Crystal record: In6Se3S5 (Cm)

In6Se3S5 was derived from In3S4 (Fd-3m) by replacing 37.5% of the S by Se in an ordered pattern.

How was it computed?
Our DFT code relaxed the cell in r2SCAN, with our DFT code's soft PAW datasets, plane waves to 500 eV, Gaussian smearing of 0.1 eV. A copy was also relaxed with PBEsol (our DFT code) and the machine-learned potential PET-MAD-S 1.6.

Computing times, on virtual CPUs of a shared AMD EPYC server
Method | k-points | One run
r2SCAN (our DFT code) | 5×5×5 | 3.7 min on 1 CPU
PBEsol (our DFT code) | 5×5×5 | 2.5 min on 1 CPU
PET-MAD-S 1.6 | n/a | under 1 s on 1 CPU
One run is the wall time to compute the 14-atom cell from scratch, at fixed geometry with those k-points, plus any analysis of its bands, orbitals and charges, which differs between methods.

The formation energy's elemental references include the S8 molecule. The density of states is a broadened average over interpolated bands, and can be 20% or more from the value at the Fermi level itself.

Where are the atoms?
Monoclinic, Cm (No. 8), with a = 13.533 Å, b = 8.079 Å, c = 7.883 Å, β = 124.6°
S 4b (0.1138, 0.224, 0.111), 4b (0.1367, 0.226, 0.633), 2a (0.8827, 0, 0.653)
Se 2a (0.3727, 0, 0.631), 2a (0.8736, 0, 0.117), 2a (0.3717, 0, 0.105)
In 2a (0.7289, 0, 0.257), 2a (0.5231, 0, 0.514), 4b (0.3759, 0.254, 0.874), 2a (0.1220, 0, 0.870), 2a (0.1225, 0, 0.368)

What is known of its stability?
At 0 K, PBEsol finds almost no stiffness against one strain. Its r2SCAN energy of mixing from In3S4 and In3Se4 in the Fd-3m structure is +5 meV/atom.

What does the calculation predict?
Method | Formation energy (eV/atom) | Volume per atom (Å³) | Bulk modulus (GPa) | Density of states within 0.4 eV of E_F (states/eV per atom)
r2SCAN | −0.662 | 25.35 | 54 | 0.31
PBEsol | −0.501 | 24.85 | n/a | 0.30
PET-MAD-S 1.6 | −0.671 | 25.40 | 57 | n/a

It has no band gap in r2SCAN, and the states at the Fermi level are mainly In s and S p. PBEsol in the program GPAW has no result, as its relaxation didn't settle in 14 steps.